Relaxed structures: Ir2P

In Ir2P, every P atom was replaced by N or Sb. Each began in the structure of Ir2P, and the atoms and the lattice relaxed within its symmetry.

Ir2P (Fm-3m), relaxed in PBEsol (VASP):
{"group": "Fm-3m", "cell": {"a": 5.54}, "sites": [["Ir", "8c", 0.25, 0.25, 0.25], ["P", "4a", 0, 0, 0]]}

Ir2P (Fm-3m), relaxed in AM05 (Quantum ESPRESSO):
{"group": "Fm-3m", "cell": {"a": 5.521}, "sites": [["Ir", "8c", 0.25, 0.25, 0.25], ["P", "4a", 0, 0, 0]]}

Ir2N (Fm-3m), unstable to distortion according to a learned potential, relaxed in r2SCAN (VASP):
{"group": "Fm-3m", "cell": {"a": 5.346}, "sites": [["Ir", "8c", 0.25, 0.25, 0.25], ["N", "4a", 0, 0, 0]]}

Ir2Sb (Fm-3m), relaxed in AM05 (Quantum ESPRESSO):
{"group": "Fm-3m", "cell": {"a": 5.987}, "sites": [["Ir", "8c", 0.25, 0.25, 0.25], ["Sb", "4a", 0, 0, 0]]}

Ir2Sb (Fm-3m), relaxed in r2SCAN (VASP):
{"group": "Fm-3m", "cell": {"a": 6.026}, "sites": [["Ir", "8c", 0.25, 0.25, 0.25], ["Sb", "4a", 0, 0, 0]]}
